Crystal record: ScBi4Mn3O12 (C2)

The starting structure is Materials Project mp-1219320.

Method
VASP relaxed the atoms and the lattice in PBE+U, with PBE PAW potentials (O, Sc_sv, Mn_pv, Bi), a 520 eV cutoff, Gaussian smearing of 0.05 eV, U = 3.9 eV on Mn d and 5×5×3 k-points along the computed cell's own vectors. r2SCAN was run once at that geometry, with no U, from the same starting spins. The spins are collinear and spin–orbit coupling is left out, so no moment has an orbital part. An atom's moment is the part within a sphere round it, so the atoms' moments needn't add up to the cell's. In a test, such moments on V to Ni lay typically 0.2 to 0.4 μB from measured ordered moments. In a test, a search of spin orders like the one below ended with antiparallel spins for three in four known antiferromagnets, and with parallel ones for seven in eight ferromagnets.

Computing times, on virtual CPUs of a shared server
Method | k-points | Work | Runs | Total CPU time
PBE+U (VASP) | 5×5×3 | 1 cell of 20 atoms, relaxed | 5 | 2.5 h
r2SCAN (VASP) | 5×5×3 | 1 cell of 20 atoms, fixed geometry | 1 | 46 min
A total includes any relaxation, mostly from another method's geometry, and further runs for band edges, spin states, other properties or references, whose cells and meshes can differ.

The PBE+U formation energy is against the pure elements, each relaxed by the same method but with no U on Mn. It includes the fitted corrections of Wang et al. (2021) that the Materials Project uses: −0.687 eV for each O and −1.668 eV for each Mn. In a test on known compounds, such values lay typically 0.05 eV per atom from measured enthalpies, and over 0.18 in one case of ten. It doesn't show whether the crystal is stable against other compounds.

Structure
The crystal is monoclinic, C2 (No. 5), with a = 9.702 Å, b = 5.788 Å, c = 9.954 Å, β = 109.3°. These and the sites are of the conventional cell, and the computed one has 20 atoms.

Element | Site | Position | Spin moment in PBE+U (μB) | Spin moment in r2SCAN (μB)
O | 4c | 0.1405, 0.4199, 0.6241 | −0.02 | 0.02
O | 4c | 0.1583, 0.5744, 0.1330 | 0.04 | 0.05
O | 4c | 0.3544, 0.4487, 0.4149 | −0.05 | −0.01
O | 4c | 0.1587, 0.0592, 0.0842 | −0.03 | 0.00
O | 4c | 0.4150, 0.3316, 0.1709 | −0.02 | 0.00
O | 4c | 0.1058, 0.1677, 0.3330 | −0.02 | 0.01
Sc | 2a | 0, 0.7827, 0 | 0.03 | 0.03
Mn | 2b | 0, 0.2022, 1/2 | 3.94 | 3.79
Mn | 4c | 0.2559, 0.2518, 0.2484 | 3.90 | 3.77
Bi | 4c | 0.3576, 0.2828, 0.6250 | 0.03 | 0.03
Bi | 4c | 0.1307, 0.2216, 0.8663 | 0.02 | 0.02

Results
Net spin moment of the 20-atom cell: PBE+U gives 12.00 μB, r2SCAN gives 12.00 μB
Formation energy: PBE+U gives −2.049 eV/atom
Volume: PBE+U gives 13.19 Å³ per atom

In PBE+U the state given has parallel spins, and a gap at the computed k-points. Its spins started with sizes of 5 μB on Mn. The crystal was first relaxed from a start with parallel spins, and two other patterns of signs were then tried at that geometry. The first state is the one given. The nearest other had antiparallel spins that don't cancel, with a net moment of 4.00 μB for this cell, and lay 36 meV per atom of Mn above it. An order that wasn't tried may lie lower. The relaxation kept the symmetry of the atoms and their starting spins. Any distortions of under 0.02 Å were then averaged out.